Relaxed structures: Li2CaOSe

In Li2CaOSe, every Se atom was replaced by S or Te. Each began in the structure of Li2CaOSe, and the atoms and the lattice relaxed within its symmetry.

Li2CaOSe (P4/mmm), relaxed in PBEsol (VASP):
{"group": "P4/mmm", "cell": {"a": 4.07, "c": 4.574}, "sites": [["Ca", "1a", 0, 0, 0], ["Li", "2e", 0, 0.5, 0.5], ["O", "1b", 0, 0, 0.5], ["Se", "1c", 0.5, 0.5, 0]]}

Li2CaOSe (P4/mmm), relaxed in r2SCAN (VASP):
{"group": "P4/mmm", "cell": {"a": 4.095, "c": 4.612}, "sites": [["Ca", "1a", 0, 0, 0], ["Li", "2e", 0, 0.5, 0.5], ["O", "1b", 0, 0, 0.5], ["Se", "1c", 0.5, 0.5, 0]]}

Li2CaOSe (P4/mmm), relaxed in BLYP (Quantum ESPRESSO):
{"group": "P4/mmm", "cell": {"a": 4.14, "c": 4.7}, "sites": [["Ca", "1a", 0, 0, 0], ["Li", "2e", 0, 0.5, 0.5], ["O", "1b", 0, 0, 0.5], ["Se", "1c", 0.5, 0.5, 0]]}

Li2CaOSe (P4/mmm), relaxed in MS-PBEl (VASP):
{"group": "P4/mmm", "cell": {"a": 4.12, "c": 4.662}, "sites": [["Ca", "1a", 0, 0, 0], ["Li", "2e", 0, 0.5, 0.5], ["O", "1b", 0, 0, 0.5], ["Se", "1c", 0.5, 0.5, 0]]}

Li2CaOSe (P4/mmm), relaxed in r2SCAN+D4 (VASP):
{"group": "P4/mmm", "cell": {"a": 4.084, "c": 4.599}, "sites": [["Ca", "1a", 0, 0, 0], ["Li", "2e", 0, 0.5, 0.5], ["O", "1b", 0, 0, 0.5], ["Se", "1c", 0.5, 0.5, 0]]}

Li2CaOSe (P4/mmm), relaxed in HSE12s (VASP):
{"group": "P4/mmm", "cell": {"a": 4.078, "c": 4.597}, "sites": [["Ca", "1a", 0, 0, 0], ["Li", "2e", 0, 0.5, 0.5], ["O", "1b", 0, 0, 0.5], ["Se", "1c", 0.5, 0.5, 0]]}

Li2CaOSe (P4/mmm), relaxed in LDA (SIESTA):
{"group": "P4/mmm", "cell": {"a": 4.026, "c": 4.516}, "sites": [["Ca", "1a", 0, 0, 0], ["Li", "2e", 0, 0.5, 0.5], ["O", "1b", 0, 0, 0.5], ["Se", "1c", 0.5, 0.5, 0]]}

Li2CaOS (P4/mmm), unstable to distortion according to a learned potential, relaxed in PBEsol (VASP):
{"group": "P4/mmm", "cell": {"a": 3.938, "c": 4.59}, "sites": [["Ca", "1a", 0, 0, 0], ["Li", "2e", 0, 0.5, 0.5], ["O", "1b", 0, 0, 0.5], ["S", "1c", 0.5, 0.5, 0]]}

Li2CaOS (P4/mmm), unstable to distortion according to a learned potential, relaxed in r2SCAN (VASP):
{"group": "P4/mmm", "cell": {"a": 3.964, "c": 4.623}, "sites": [["Ca", "1a", 0, 0, 0], ["Li", "2e", 0, 0.5, 0.5], ["O", "1b", 0, 0, 0.5], ["S", "1c", 0.5, 0.5, 0]]}

Li2CaOS (P4/mmm), unstable to distortion according to a learned potential, relaxed in BLYP (Quantum ESPRESSO):
{"group": "P4/mmm", "cell": {"a": 4.005, "c": 4.721}, "sites": [["Ca", "1a", 0, 0, 0], ["Li", "2e", 0, 0.5, 0.5], ["O", "1b", 0, 0, 0.5], ["S", "1c", 0.5, 0.5, 0]]}

Li2CaOS (P4/mmm), unstable to distortion according to a learned potential, relaxed in MS-PBEl (VASP):
{"group": "P4/mmm", "cell": {"a": 3.989, "c": 4.682}, "sites": [["Ca", "1a", 0, 0, 0], ["Li", "2e", 0, 0.5, 0.5], ["O", "1b", 0, 0, 0.5], ["S", "1c", 0.5, 0.5, 0]]}

Li2CaOS (P4/mmm), unstable to distortion according to a learned potential, relaxed in r2SCAN+D4 (VASP):
{"group": "P4/mmm", "cell": {"a": 3.949, "c": 4.609}, "sites": [["Ca", "1a", 0, 0, 0], ["Li", "2e", 0, 0.5, 0.5], ["O", "1b", 0, 0, 0.5], ["S", "1c", 0.5, 0.5, 0]]}

Li2CaOS (P4/mmm), unstable to distortion according to a learned potential, relaxed in HSE12s (VASP):
{"group": "P4/mmm", "cell": {"a": 3.944, "c": 4.618}, "sites": [["Ca", "1a", 0, 0, 0], ["Li", "2e", 0, 0.5, 0.5], ["O", "1b", 0, 0, 0.5], ["S", "1c", 0.5, 0.5, 0]]}

Li2CaOS (P4/mmm), unstable to distortion according to a learned potential, relaxed in LDA (SIESTA):
{"group": "P4/mmm", "cell": {"a": 3.898, "c": 4.533}, "sites": [["Ca", "1a", 0, 0, 0], ["Li", "2e", 0, 0.5, 0.5], ["O", "1b", 0, 0, 0.5], ["S", "1c", 0.5, 0.5, 0]]}

Li2CaOTe (P4/mmm), relaxed in PBEsol (VASP):
{"group": "P4/mmm", "cell": {"a": 4.324, "c": 4.552}, "sites": [["Ca", "1a", 0, 0, 0], ["Li", "2e", 0, 0.5, 0.5], ["O", "1b", 0, 0, 0.5], ["Te", "1c", 0.5, 0.5, 0]]}

Li2CaOTe (P4/mmm), relaxed in r2SCAN (VASP):
{"group": "P4/mmm", "cell": {"a": 4.36, "c": 4.592}, "sites": [["Ca", "1a", 0, 0, 0], ["Li", "2e", 0, 0.5, 0.5], ["O", "1b", 0, 0, 0.5], ["Te", "1c", 0.5, 0.5, 0]]}

Li2CaOTe (P4/mmm), relaxed in BLYP (Quantum ESPRESSO):
{"group": "P4/mmm", "cell": {"a": 4.419, "c": 4.667}, "sites": [["Ca", "1a", 0, 0, 0], ["Li", "2e", 0, 0.5, 0.5], ["O", "1b", 0, 0, 0.5], ["Te", "1c", 0.5, 0.5, 0]]}

Li2CaOTe (P4/mmm), relaxed in MS-PBEl (VASP):
{"group": "P4/mmm", "cell": {"a": 4.407, "c": 4.632}, "sites": [["Ca", "1a", 0, 0, 0], ["Li", "2e", 0, 0.5, 0.5], ["O", "1b", 0, 0, 0.5], ["Te", "1c", 0.5, 0.5, 0]]}

Li2CaOTe (P4/mmm), relaxed in r2SCAN+D4 (VASP):
{"group": "P4/mmm", "cell": {"a": 4.342, "c": 4.581}, "sites": [["Ca", "1a", 0, 0, 0], ["Li", "2e", 0, 0.5, 0.5], ["O", "1b", 0, 0, 0.5], ["Te", "1c", 0.5, 0.5, 0]]}

Li2CaOTe (P4/mmm), relaxed in HSE12s (VASP):
{"group": "P4/mmm", "cell": {"a": 4.348, "c": 4.57}, "sites": [["Ca", "1a", 0, 0, 0], ["Li", "2e", 0, 0.5, 0.5], ["O", "1b", 0, 0, 0.5], ["Te", "1c", 0.5, 0.5, 0]]}

Li2CaOTe (P4/mmm), held on the lattice of Li2CaOSe, relaxed in HSE06 (VASP):
{"group": "P4/mmm", "cell": {"a": 4.089, "c": 4.609}, "sites": [["Ca", "1a", 0, 0, 0], ["Li", "2e", 0, 0.5, 0.5], ["O", "1b", 0, 0, 0.5], ["Te", "1c", 0.5, 0.5, 0]]}

Li2CaOTe (P4/mmm), held on the lattice of Li2CaOSe, relaxed in PBEsol (VASP):
{"group": "P4/mmm", "cell": {"a": 4.07, "c": 4.574}, "sites": [["Ca", "1a", 0, 0, 0], ["Li", "2e", 0, 0.5, 0.5], ["O", "1b", 0, 0, 0.5], ["Te", "1c", 0.5, 0.5, 0]]}

Li2CaOTe (P4/mmm), held on the lattice of Li2CaOSe, relaxed in r2SCAN (VASP):
{"group": "P4/mmm", "cell": {"a": 4.094, "c": 4.612}, "sites": [["Ca", "1a", 0, 0, 0], ["Li", "2e", 0, 0.5, 0.5], ["O", "1b", 0, 0, 0.5], ["Te", "1c", 0.5, 0.5, 0]]}

Li2CaOTe (P4/mmm), held on the lattice of Li2CaOSe, relaxed in BLYP (Quantum ESPRESSO):
{"group": "P4/mmm", "cell": {"a": 4.14, "c": 4.699}, "sites": [["Ca", "1a", 0, 0, 0], ["Li", "2e", 0, 0.5, 0.5], ["O", "1b", 0, 0, 0.5], ["Te", "1c", 0.5, 0.5, 0]]}

Li2CaOTe (P4/mmm), held on the lattice of Li2CaOSe, relaxed in MS-PBEl (VASP):
{"group": "P4/mmm", "cell": {"a": 4.12, "c": 4.662}, "sites": [["Ca", "1a", 0, 0, 0], ["Li", "2e", 0, 0.5, 0.5], ["O", "1b", 0, 0, 0.5], ["Te", "1c", 0.5, 0.5, 0]]}

Li2CaOTe (P4/mmm), held on the lattice of Li2CaOSe, relaxed in r2SCAN+D4 (VASP):
{"group": "P4/mmm", "cell": {"a": 4.085, "c": 4.6}, "sites": [["Ca", "1a", 0, 0, 0], ["Li", "2e", 0, 0.5, 0.5], ["O", "1b", 0, 0, 0.5], ["Te", "1c", 0.5, 0.5, 0]]}

Li2CaOTe (P4/mmm), held on the lattice of Li2CaOSe, relaxed in HSE12s (VASP):
{"group": "P4/mmm", "cell": {"a": 4.078, "c": 4.597}, "sites": [["Ca", "1a", 0, 0, 0], ["Li", "2e", 0, 0.5, 0.5], ["O", "1b", 0, 0, 0.5], ["Te", "1c", 0.5, 0.5, 0]]}
